Computed properties of Ti2Nb2N3 (I4/mmm)

This crystal was built from Ti2Mo2N3 (I4/mmm; itself made from Nb4N3 by substitution) by replacing Mo by Nb.

How was it computed?
The DFT code relaxed the cell in r2SCAN, with the DFT code's soft PAW datasets, plane waves to 500 eV, Gaussian smearing of 0.1 eV. A copy was also relaxed with the hybrid HSE06.

Computing times, on virtual CPUs of a shared AMD EPYC server
Method | k-points | One run
r2SCAN | 12×12×12 | 52 s on 1 CPU
r2SCAN+SOC | 12×12×12 | 88 s on 2 CPUs
HSEsol | 10×10×10 | 36 s on 8 CPUs
HSE06 | 10×10×10 | 35 s on 8 CPUs
PBEsol+DMFT (w2dynamics) | 12×12×12 | not given
One run is the wall time to compute the 7-atom cell from scratch, at fixed geometry with those k-points, plus any analysis of its bands, orbitals and charges, which differs between methods. DMFT's k-points and times are for primitive cells, which can have fewer atoms, and one run covers its bands and all the iterations of its loop.

The resistivity is only the part that phonons cause in a perfect, ordered crystal, by the Boltzmann equation with harmonic phonons and no thermal expansion. In tests, half of 74 compounds measured 1.1 to 2 times r2SCAN's value, or 1.2 to 2.1 times PBEsol's, in part from their defects. A quarter measured more, carbides often several times as much, and a few about a third less than was computed. The mean over directions is the inverse of the mean conductivity, and is near a polycrystal's value. HSE06 tends to make a metal's bands too wide and its moments too large, so a GGA is often nearer to measurement.

What does the calculation predict?
Formation energy (eV/atom): r2SCAN gives −1.488, HSE06 gives −1.435
Volume per atom (Å³): r2SCAN gives 11.34, HSE06 gives 11.15
Resistivity from phonons at 300 K (mean over directions), in μΩ cm: r2SCAN gives 33.7
Bulk modulus (GPa): HSE06 gives 284

It has no band gap in r2SCAN, and the states at the Fermi level are mainly Ti d and Nb d. It has none in HSEsol or HSE06 either. Dynamical mean-field theory (PBEsol+DMFT in w2dynamics; U = 3.1 eV and J = 0.48 eV on Nb d; U = 4.6 eV and J = 0.57 eV on Ti d; a static U of 6 eV on N p) describes the paramagnet at 600 K. Such results depend on U and J, and some true Mott insulators stay metals. The paramagnet is a Fermi liquid. It has a mass enhancement of 1.1 and no large unscreened d moment.

What is known of its stability?
At 0 K, r2SCAN finds no imaginary vibration in a supercell of 448 atoms.

Where are the atoms?
data_Ti2Nb2N3
_symmetry_space_group_name_H-M 'I4/mmm'
_symmetry_Int_Tables_number 139
_cell_length_a 4.292
_cell_length_b 4.292
_cell_length_c 8.62
_cell_angle_alpha 90
_cell_angle_beta 90
_cell_angle_gamma 90
loop_
_atom_site_label
_atom_site_fract_x
_atom_site_fract_y
_atom_site_fract_z
N1 0 0.5 0.25
N2 0 0 0
Ti1 0 0 0.2388
Nb1 0 0.5 0